Relaxed structures: TiNiSi2

Biaxial strain was applied to TiNiSi2 in the (001) plane. Positive strain is tensile. The atoms and the rest of the lattice relaxed, so that the only stress is the imposed one.

TiNiSi2 (P4/mmm), -3% biaxial strain in the (001) plane, relaxed in PBEsol (GPAW):
{"group": "P4/mmm", "cell": {"a": 3.662, "c": 3.59}, "sites": [["Ni", "1b", 0, 0, 0.5], ["Si", "2f", 0, 0.5, 0], ["Ti", "1d", 0.5, 0.5, 0.5]]}

TiNiSi2 (P4/mmm), -1.5% biaxial strain in the (001) plane, relaxed in PBEsol (GPAW):
{"group": "P4/mmm", "cell": {"a": 3.718, "c": 3.547}, "sites": [["Ni", "1b", 0, 0, 0.5], ["Si", "2f", 0, 0.5, 0], ["Ti", "1d", 0.5, 0.5, 0.5]]}

TiNiSi2 (P4/mmm), +1.5% biaxial strain in the (001) plane, relaxed in PBEsol (GPAW):
{"group": "P4/mmm", "cell": {"a": 3.832, "c": 3.457}, "sites": [["Ni", "1b", 0, 0, 0.5], ["Si", "2f", 0, 0.5, 0], ["Ti", "1d", 0.5, 0.5, 0.5]]}

TiNiSi2 (P4/mmm), +3% biaxial strain in the (001) plane, relaxed in PBEsol (GPAW):
{"group": "P4/mmm", "cell": {"a": 3.888, "c": 3.412}, "sites": [["Ni", "1b", 0, 0, 0.5], ["Si", "2f", 0, 0.5, 0], ["Ti", "1d", 0.5, 0.5, 0.5]]}

TiNiSi2 (P4/mmm), +3% biaxial strain in the (001) plane, other dimensions held, relaxed in PBEsol (GPAW):
{"group": "P4/mmm", "cell": {"a": 3.888, "c": 3.503}, "sites": [["Ni", "1b", 0, 0, 0.5], ["Si", "2f", 0, 0.5, 0], ["Ti", "1d", 0.5, 0.5, 0.5]]}
